Ag2B2STe2Se (C2)

This crystal was built from Cu2B2SSe3 (C2) by replacing 66.7% of the Se by Te in an ordered pattern, then replacing Cu by Ag.

Structure relaxed by r2SCAN in our DFT code. Also run on that structure: the hybrid HSE06 (VASP). Relaxed separately: PBEsol (our DFT code).

Computing times, on virtual CPUs of a shared AMD EPYC server
Method | k-points | One run
r2SCAN (our DFT code) | 5×5×5 | 76 s on 1 CPU
PBEsol (our DFT code) | 5×5×5 | 46 s on 1 CPU
revTPSS (VASP) | 5×5×5 | not given
v2-sregTM (VASP) | 5×5×5 | not given
TPSSh (VASP) | 3×3×3 | not given
HSE06 (VASP) | 3×3×3 | not given
One run is the wall time to compute the 8-atom cell from scratch, at fixed geometry with those k-points, plus any analysis of its bands, orbitals and charges, which differs between methods.

Spin-orbit coupling is left out of the properties listed below, though the crystal holds Te. The formation energy's elemental references include the S8 molecule.

Property | Method and value
Band gap (eV) | r2SCAN gives 1.16, HSE06 gives 1.59, PBEsol gives 0.62
Formation energy (eV/atom) | r2SCAN gives −0.041, PBEsol gives 0.014
Volume per atom (Å³) | r2SCAN gives 20.66, PBEsol gives 19.93
Mean static permittivity | r2SCAN gives 11.9
Harmonic-mean electron mass (m_e) | r2SCAN gives 0.250, PBEsol gives 0.233
Harmonic-mean hole mass (m_e) | r2SCAN gives 0.44, PBEsol gives 0.36

In r2SCAN the gap is indirect; the valence edge is mainly Te p; the conduction edge is mainly Ag s, B p and Ag p.

At 0 K, r2SCAN finds no imaginary vibration at the zone centre, though PBEsol finds it unstable against strain.

The crystal is monoclinic (C2). Its primitive cell in POSCAR format:
Ag2B2STe2Se
1.0
5.3996 -3.1296 -0.1861
5.3996 3.1296 -0.1861
-2.59 0 4.9791
B S Ag Se Te
2 1 2 1 2
Direct
0.6344 0.5888 0.3752
0.4112 0.3656 0.6248
0.6728 0.3272 0.5
0.0907 0.0885 0.8474
0.9115 0.9093 0.1526
0.3646 0.6354 0
0.017 0.4916 0.3099
0.5084 0.983 0.6901

Ag has 1 S at 2.67, 1 Se at 2.77 and 2 Te at 2.75 to 2.79 Å; B has 1 S at 1.91, 1 Se at 2.09 and 2 Te at 2.31 Å.